Relaxed structures: Hf3STe5

In Hf3STe5, every Hf atom was replaced by Ti, Zr or Sn. Each began in the structure of Hf3STe5, and the atoms and the lattice relaxed within its symmetry.

Zr3STe5 (P3m1), relaxed in rev-vdW-DF2 (VASP):
{"group": "P3m1", "cell": {"a": 3.88, "c": 19.749}, "sites": [["S", "1b", "1/3", "2/3", 0.0792], ["Te", "1b", "1/3", "2/3", 0.42], ["Te", "1b", "1/3", "2/3", 0.7615], ["Te", "1c", "2/3", "1/3", 0.2339], ["Te", "1c", "2/3", "1/3", 0.5754], ["Te", "1c", "2/3", "1/3", 0.9191], ["Zr", "1a", 0, 0, 0.0151], ["Zr", "1a", 0, 0, 0.3271], ["Zr", "1a", 0, 0, 0.6686]]}

Zr3STe5 (P3m1), relaxed in r2SCAN+D3(BJ) (VASP):
{"group": "P3m1", "cell": {"a": 3.928, "c": 19.829}, "sites": [["S", "1b", "1/3", "2/3", 0.0777], ["Te", "1b", "1/3", "2/3", 0.4169], ["Te", "1b", "1/3", "2/3", 0.759], ["Te", "1c", "2/3", "1/3", 0.2358], ["Te", "1c", "2/3", "1/3", 0.5778], ["Te", "1c", "2/3", "1/3", 0.922], ["Zr", "1a", 0, 0, 0.0157], ["Zr", "1a", 0, 0, 0.3265], ["Zr", "1a", 0, 0, 0.6685]]}

Ti3STe5 (P3m1), held on the lattice of Hf3STe5, relaxed in rev-vdW-DF2 (VASP):
{"group": "P3m1", "cell": {"a": 3.866, "c": 19.822}, "sites": [["S", "1b", "1/3", "2/3", 0.0702], ["Te", "1b", "1/3", "2/3", 0.414], ["Te", "1b", "1/3", "2/3", 0.7523], ["Te", "1c", "2/3", "1/3", 0.2434], ["Te", "1c", "2/3", "1/3", 0.5819], ["Te", "1c", "2/3", "1/3", 0.9254], ["Ti", "1a", 0, 0, 0.0166], ["Ti", "1a", 0, 0, 0.3289], ["Ti", "1a", 0, 0, 0.6672]]}

Ti3STe5 (P3m1), held on the lattice of Hf3STe5, relaxed in r2SCAN+D3(BJ) (VASP):
{"group": "P3m1", "cell": {"a": 3.902, "c": 19.907}, "sites": [["S", "1b", "1/3", "2/3", 0.0716], ["Te", "1b", "1/3", "2/3", 0.4096], ["Te", "1b", "1/3", "2/3", 0.7499], ["Te", "1c", "2/3", "1/3", 0.2431], ["Te", "1c", "2/3", "1/3", 0.5834], ["Te", "1c", "2/3", "1/3", 0.9302], ["Ti", "1a", 0, 0, 0.019], ["Ti", "1a", 0, 0, 0.3265], ["Ti", "1a", 0, 0, 0.6667]]}
